Relaxed structures: Ru2RhAl3

One point defect at a time was put into Ru2RhAl3: Al vacancy (next to 2 Rh and 6 Ru); Ru vacancy; Rh vacancy. The perfect cell has 36 atoms. Its lattice was held, and the atoms relaxed.

Ru2RhAl3 (P-3m1), relaxed in r2SCAN:
{"group": "P-3m1", "cell": {"a": 4.214, "c": 5.156}, "sites": [["Al", "1a", 0, 0, 0], ["Al", "2d", "1/3", "2/3", 0.3308], ["Rh", "1b", 0, 0, 0.5], ["Ru", "2d", "1/3", "2/3", 0.8311]]}

Ru2RhAl3 (P-3m1), relaxed in r2SCAN+D3(BJ)-ATM:
{"group": "P-3m1", "cell": {"a": 4.203, "c": 5.143}, "sites": [["Al", "1a", 0, 0, 0], ["Al", "2d", "1/3", "2/3", 0.6691], ["Rh", "1b", 0, 0, 0.5], ["Ru", "2d", "1/3", "2/3", 0.1689]]}

A neutral Al vacancy (next to 2 Rh and 6 Ru) in Ru2RhAl3 (P-3m1), 36-atom cell, relaxed in r2SCAN:
{"group": "P-31m", "cell": {"a": 7.298, "c": 10.312}, "sites": [["Al", "1b", 0, 0, 0.5], ["Al", "2c", "1/3", "2/3", 0], ["Al", "2d", "1/3", "2/3", 0.5], ["Al", "6k", 0, 0.3317, 0.6673], ["Al", "6k", 0, 0.3374, 0.1668], ["Rh", "2e", 0, 0, 0.2479], ["Rh", "4h", "1/3", "2/3", 0.2496], ["Ru", "6k", 0, 0.3251, 0.9205], ["Ru", "6k", 0, 0.3341, 0.416]]}

A neutral Al vacancy (next to 2 Rh and 6 Ru) in Ru2RhAl3 (P-3m1), 36-atom cell, relaxed in PBEsol:
{"group": "P-31m", "cell": {"a": 7.282, "c": 10.294}, "sites": [["Al", "1b", 0, 0, 0.5], ["Al", "2c", "1/3", "2/3", 0], ["Al", "2d", "1/3", "2/3", 0.5], ["Al", "6k", 0, 0.3315, 0.3323], ["Al", "6k", 0, 0.3367, 0.8329], ["Rh", "2e", 0, 0, 0.2472], ["Rh", "4h", "1/3", "2/3", 0.2495], ["Ru", "6k", 0, 0.3248, 0.0789], ["Ru", "6k", 0, 0.3341, 0.5837]]}

A neutral Al vacancy (next to 2 Rh and 6 Ru) in Ru2RhAl3 (P-3m1), 36-atom cell, relaxed in r2SCAN+D3(BJ)-ATM:
{"group": "P-31m", "cell": {"a": 7.279, "c": 10.286}, "sites": [["Al", "1b", 0, 0, 0.5], ["Al", "2c", "1/3", "2/3", 0], ["Al", "2d", "1/3", "2/3", 0.5], ["Al", "6k", 0, 0.3316, 0.3327], ["Al", "6k", 0, 0.3376, 0.8331], ["Rh", "2e", 0, 0, 0.2476], ["Rh", "4h", "1/3", "2/3", 0.2495], ["Ru", "6k", 0, 0.3248, 0.0794], ["Ru", "6k", 0, 0.3341, 0.584]]}

A neutral Ru vacancy in Ru2RhAl3 (P-3m1), 36-atom cell, relaxed in r2SCAN:
{"group": "P31m", "cell": {"a": 7.298, "c": 10.312}, "sites": [["Al", "1a", 0, 0, 0.3331], ["Al", "1a", 0, 0, 0.8367], ["Al", "2b", "1/3", "2/3", 0.3354], ["Al", "2b", "1/3", "2/3", 0.8352], ["Al", "3c", 0, 0.3338, 0.0007], ["Al", "3c", 0, 0.3381, 0.5003], ["Al", "3c", 0, 0.6657, 0.6645], ["Al", "3c", 0, 0.6661, 0.1642], ["Rh", "3c", 0, 0.3306, 0.7489], ["Rh", "3c", 0, 0.3329, 0.2512], ["Ru", "1a", 0, 0, 0.0854], ["Ru", "2b", "1/3", "2/3", 0.0848], ["Ru", "2b", "1/3", "2/3", 0.5853], ["Ru", "3c", 0, 0.669, 0.9134], ["Ru", "3c", 0, 0.6727, 0.4166]]}

A neutral Ru vacancy in Ru2RhAl3 (P-3m1), 36-atom cell, relaxed in PBEsol:
{"group": "P31m", "cell": {"a": 7.282, "c": 10.294}, "sites": [["Al", "1a", 0, 0, 0.335], ["Al", "1a", 0, 0, 0.8347], ["Al", "2b", "1/3", "2/3", 0.3347], ["Al", "2b", "1/3", "2/3", 0.835], ["Al", "3c", 0, 0.3323, 0.6644], ["Al", "3c", 0, 0.334, 0.1645], ["Al", "3c", 0, 0.6649, 0.5008], ["Al", "3c", 0, 0.6659, 0.0008], ["Rh", "3c", 0, 0.6678, 0.2512], ["Rh", "3c", 0, 0.6679, 0.7494], ["Ru", "1a", 0, 0, 0.0852], ["Ru", "2b", "1/3", "2/3", 0.0845], ["Ru", "2b", "1/3", "2/3", 0.5849], ["Ru", "3c", 0, 0.3293, 0.4163], ["Ru", "3c", 0, 0.3306, 0.9136]]}

A neutral Ru vacancy in Ru2RhAl3 (P-3m1), 36-atom cell, relaxed in r2SCAN+D3(BJ)-ATM:
{"group": "P31m", "cell": {"a": 7.279, "c": 10.286}, "sites": [["Al", "1a", 0, 0, 0.1638], ["Al", "1a", 0, 0, 0.6665], ["Al", "2b", "1/3", "2/3", 0.1648], ["Al", "2b", "1/3", "2/3", 0.6646], ["Al", "3c", 0, 0.3338, 0.9993], ["Al", "3c", 0, 0.3375, 0.4996], ["Al", "3c", 0, 0.6661, 0.8358], ["Al", "3c", 0, 0.6663, 0.3356], ["Rh", "3c", 0, 0.3306, 0.2511], ["Rh", "3c", 0, 0.3329, 0.7488], ["Ru", "1a", 0, 0, 0.9146], ["Ru", "2b", "1/3", "2/3", 0.4147], ["Ru", "2b", "1/3", "2/3", 0.9152], ["Ru", "3c", 0, 0.6689, 0.0866], ["Ru", "3c", 0, 0.6726, 0.5834]]}

A neutral Rh vacancy in Ru2RhAl3 (P-3m1), 36-atom cell, relaxed in r2SCAN:
{"group": "P-31m", "cell": {"a": 7.298, "c": 10.312}, "sites": [["Al", "2e", 0, 0, 0.2472], ["Al", "4h", "1/3", "2/3", 0.2505], ["Al", "6k", 0, 0.3329, 0.9159], ["Al", "6k", 0, 0.3365, 0.4157], ["Rh", "1a", 0, 0, 0], ["Rh", "2c", "1/3", "2/3", 0], ["Rh", "2d", "1/3", "2/3", 0.5], ["Ru", "6k", 0, 0.3291, 0.6641], ["Ru", "6k", 0, 0.3334, 0.1668]]}

A neutral Rh vacancy in Ru2RhAl3 (P-3m1), 36-atom cell, relaxed in PBEsol:
{"group": "P-31m", "cell": {"a": 7.282, "c": 10.294}, "sites": [["Al", "2e", 0, 0, 0.2499], ["Al", "4h", "1/3", "2/3", 0.2502], ["Al", "6k", 0, 0.3323, 0.5826], ["Al", "6k", 0, 0.3333, 0.0833], ["Rh", "1a", 0, 0, 0], ["Rh", "2c", "1/3", "2/3", 0], ["Rh", "2d", "1/3", "2/3", 0.5], ["Ru", "6k", 0, 0.332, 0.3345], ["Ru", "6k", 0, 0.3323, 0.8326]]}

A neutral Rh vacancy in Ru2RhAl3 (P-3m1), 36-atom cell, relaxed in r2SCAN+D3(BJ)-ATM:
{"group": "P-31m", "cell": {"a": 7.279, "c": 10.286}, "sites": [["Al", "2e", 0, 0, 0.2524], ["Al", "4h", "1/3", "2/3", 0.2495], ["Al", "6k", 0, 0.3329, 0.5841], ["Al", "6k", 0, 0.3359, 0.0841], ["Rh", "1b", 0, 0, 0.5], ["Rh", "2c", "1/3", "2/3", 0], ["Rh", "2d", "1/3", "2/3", 0.5], ["Ru", "6k", 0, 0.3293, 0.8359], ["Ru", "6k", 0, 0.3333, 0.3332]]}
